Crystal record: YIrAl6 (P4/mmm)

YIrAl6 was built from LaIrAl6 (P4/mmm) by replacing La by Y.

Structure relaxed by PBEsol in the program VASP. Also run on that structure: the hybrid HSE06 (VASP). Relaxed separately: the machine-learned potential SevenNet-0 and r2SCAN (VASP).

Computing times, on virtual CPUs of a shared Intel Xeon server
Method | k-points | One run
PBEsol (VASP) | 9×9×5 | 69 s on 2 CPUs
r2SCAN (VASP) | 9×9×5 | 78 s on 6 CPUs
r2SCAN-L (VASP) | 9×9×5 | 6.4 min on 6 CPUs
HSE06 (VASP) | 8×8×4 | 5.6 min on 16 CPUs
SevenNet-0 | n/a | under 1 s on 1 CPU
One run is the wall time to compute the 8-atom cell from scratch, at fixed geometry with those k-points, plus any analysis of its bands, orbitals and charges, which differs between methods. HSE06 (VASP) takes its exact exchange from every second k-point along each axis.

A machine-learned potential finds that this structure, once disturbed, distorts and gains at least 26 meV per atom. HSE06 tends to make a metal's bands too wide and its moments too large, so a GGA is often nearer to measurement. The density of states is a broadened average over interpolated bands, and can be 20% or more from the value at the Fermi level itself.

The crystal is tetragonal (P4/mmm). Its primitive cell in extended XYZ format, in Å:
8
Lattice="4.1648 0 0 0 4.1648 0 0 0 8.5603" pbc="T T T"
Al 2.082 2.082 1.23
Al 2.082 2.082 7.331
Al 0 2.082 2.881
Al 0 2.082 5.68
Al 2.082 0 2.881
Al 2.082 0 5.68
Y 0 0 0
Ir 0 0 4.28

Formation energy (eV/atom): PBEsol gives −0.468, SevenNet-0 gives −0.511, r2SCAN gives −0.553
Volume per atom (Å³): PBEsol gives 18.56, SevenNet-0 gives 18.96, r2SCAN gives 18.68
Bulk modulus (GPa): SevenNet-0 gives 94
Density of states at E_F (states/eV per atom): PBEsol gives 0.35, HSE06 gives 0.28, r2SCAN gives 0.33
Highest phonon at Γ (cm⁻¹): SevenNet-0 gives 441, r2SCAN gives 437

It has no band gap in PBEsol. It has none in HSE06 either.

At 0 K, r2SCAN finds no imaginary vibration at the zone centre, though SevenNet-0 finds it unstable, with imaginary vibration in a supercell of 32 atoms (down to 54i cm⁻¹).